Orthorhombic Mg3Hf2ZrPd6 from first principles

Mg3Hf2ZrPd6 was derived from MgZrPd2 (Fm-3m) by replacing 66.7% of the Zr by Ti in an ordered pattern, then replacing Ti by Hf.

Method
r2SCAN: meta-GGA DFT (our DFT code), gave the structure
HSE06: hybrid DFT (our DFT code), relaxed for itself
PBEsol: plane-wave DFT (our DFT code), relaxed for itself
PET-OMAD-S: machine-learned potential, relaxed for itself

Computing times, on virtual CPUs of a shared Intel Xeon server
Method | k-points | One run
r2SCAN (our DFT code) | 7×7×7 | 2.5 min on 4 CPUs
PBEsol (our DFT code) | 7×7×7 | 3.1 min on 2 CPUs
r2SCAN+SOC (our DFT code) | 7×7×7 | 7.6 min on 4 CPUs
HSE06 (our DFT code) | 7×7×7 | 5.6 min on 16 CPUs
HISS (our DFT code) | 7×7×7 | 5.3 min on 16 CPUs
PET-OMAD-S | n/a | under 1 s on 1 CPU
One run is the wall time to compute the 12-atom cell from scratch, at fixed geometry with those k-points, plus any analysis of its bands, orbitals and charges, which differs between methods.

HSE06 tends to make a metal's bands too wide and its moments too large, so a GGA is often nearer to measurement. The density of states is a broadened average over interpolated bands, and can be 20% or more from the value at the Fermi level itself.

Structure
data_Mg3Hf2ZrPd6
_symmetry_space_group_name_H-M 'Immm'
_symmetry_Int_Tables_number 71
_cell_length_a 4.58
_cell_length_b 6.5
_cell_length_c 13.771
_cell_angle_alpha 90
_cell_angle_beta 90
_cell_angle_gamma 90
loop_
_atom_site_label
_atom_site_fract_x
_atom_site_fract_y
_atom_site_fract_z
Mg1 0 0 0.334
Mg2 0 0 0
Hf1 0.5 0 0.1669
Zr1 0 0.5 0
Pd1 0.5 0.2458 0
Pd2 0 0.2481 0.1682

Properties
Property | r2SCAN | HSE06 | PBEsol | PET-OMAD-S
Formation energy (eV/atom) | −0.713 | −0.816 | −0.698 | −0.715
Volume per atom (Å³) | 17.08 | 17.15 | 16.79 | 16.77
Bulk modulus (GPa) | n/a | n/a | 140 | 130
Density of states within 0.4 eV of E_F (states/eV per atom) | 0.57 | 0.49 | 0.61 | n/a
Highest phonon at Γ (cm⁻¹) | 271 | n/a | 274 | 273

It has no band gap in r2SCAN. It has none in HSE06 or HISS either. VdW-DF2 in the program VASP disagrees on the volume per atom, giving 18.54 Å³.

Stability
At 0 K, r2SCAN finds no imaginary vibration at the zone centre.